Tetragonal BiVSi2S2 from first principles

BiVSi2S2 was modelled from ScVSi2S2 (P4mm; itself made from ZrSiSe by substitution) by replacing Sc by Bi.

How was it computed?
Structure relaxed by PBE in the program VASP. Also run on that structure: revTPSS (VASP) and RPBE (ABINIT). Relaxed separately: the machine-learned potential SevenNet-l3i5.

Computing times, on virtual CPUs of a shared server
Method | k-points | One run
PBE (VASP) | 11×11×5 | not given
RPBE (ABINIT) | 11×11×5 | 8.2 min on 6 CPUs
revTPSS (VASP) | 11×11×5 | not given
SevenNet-l3i5 | n/a | under 1 s on 1 CPU
One run is the wall time to compute the 6-atom cell from scratch, at fixed geometry with those k-points, plus any analysis of its bands, orbitals and charges, which differs between methods.

A machine-learned potential finds that this structure, once disturbed, distorts and gains at least 25 meV per atom. The density of states is a broadened average over interpolated bands, and can be 20% or more from the value at the Fermi level itself. The formation energy's elemental references include the S8 molecule. Bulk BiVSi2S2 was computed with parallel spins. At its relaxed geometry under PBE, the lower of two antiparallel starts ends within 15 meV per magnetic atom, so the true order is left open.

What does the calculation predict?
Method | Formation energy (eV/atom) | Spin moment per atom (μB) | Volume per atom (Å³) | Density of states at E_F (states/eV per atom)
PBE | −0.082 | 0.16 | 17.77 | 0.50
SevenNet-l3i5 | −0.124 | n/a | 17.68 | n/a
revTPSS | n/a | 0.19 | n/a | 0.33
RPBE | n/a | 0.19 | n/a | 0.43

It has no band gap in PBE, and the states at the Fermi level are mainly V d.

What is known of its stability?
At 0 K, SevenNet-l3i5 finds it unstable, with imaginary vibration at the zone centre (down to 72i cm⁻¹).

Where are the atoms?
data_BiVSi2S2
_symmetry_space_group_name_H-M 'P4mm'
_symmetry_Int_Tables_number 99
_cell_length_a 3.591
_cell_length_b 3.591
_cell_length_c 8.265
_cell_angle_alpha 90
_cell_angle_beta 90
_cell_angle_gamma 90
loop_
_atom_site_label
_atom_site_fract_x
_atom_site_fract_y
_atom_site_fract_z
Si1 0 0.5 0.9612
S1 0.5 0.5 0.43
S2 0 0 0.6494
Bi1 0 0 0.2713
V1 0.5 0.5 0.7269